TiMo2TaSe8 (P-6m2)

This crystal was modelled from TiMo2TaS8 (P-6m2; itself made from MoS2 by substitution) by replacing S by Se.

Method
VASP relaxed the cell in r2SCAN+rVV10, with PBE PAW potentials (Ti_sv, Se, Mo_sv, Ta_pv), a 520 eV cutoff, Gaussian smearing of 0.1 eV. That geometry also served for the hybrid HSE06 (VASP). A copy was also relaxed with rev-vdW-DF2 (VASP).

Computing times, on virtual CPUs of a shared Intel Xeon server
Method | k-points | One run
r2SCAN+rVV10 (VASP) | 10×10×1 | 4.4 min on 16 CPUs
rev-vdW-DF2 (VASP) | 10×10×1 | 4.2 min on 8 CPUs
HSE06 (VASP) | 10×10×1 | 46 min on 16 CPUs
One run is the wall time to compute the 12-atom cell from scratch, at fixed geometry with those k-points, plus any analysis of its bands, orbitals and charges, which differs between methods. HSE06 (VASP) takes its exact exchange from every second k-point along each axis.

HSE06 tends to make a metal's bands too wide and its moments too large, so a GGA is often nearer to measurement. The density of states is a broadened average over interpolated bands, and can be 20% or more from the value at the Fermi level itself.

Structure
data_TiMo2TaSe8
_symmetry_space_group_name_H-M 'P-6m2'
_symmetry_Int_Tables_number 187
_cell_length_a 3.39
_cell_length_b 3.39
_cell_length_c 25.984
_cell_angle_alpha 90
_cell_angle_beta 90
_cell_angle_gamma 120
loop_
_atom_site_label
_atom_site_fract_x
_atom_site_fract_y
_atom_site_fract_z
Se1 0.6667 0.3333 0.188
Se2 0.3333 0.6667 0.0648
Se3 0.6667 0.3333 0.3136
Se4 0.3333 0.6667 0.4374
Ti1 0.6667 0.3333 0.5
Mo1 0.3333 0.6667 0.2508
Ta1 0.6667 0.3333 0

Properties
Property | Method and value
Formation energy (eV/atom) | r2SCAN+rVV10 gives −0.884, rev-vdW-DF2 gives −0.787
Volume per atom (Å³) | r2SCAN+rVV10 gives 21.55, rev-vdW-DF2 gives 21.25
Density of states within 0.4 eV of E_F (states/eV per atom) | r2SCAN+rVV10 gives 0.30, HSE06 gives 0.20, rev-vdW-DF2 gives 0.35

It has no band gap in r2SCAN+rVV10, and the states at the Fermi level are mainly Ta d, Ti d and Se p. It has none in HSE06 either. The tight-binding model GFN1-xTB disagrees on the density of states within 0.4 eV of E_F, giving 0.55 states/eV per atom.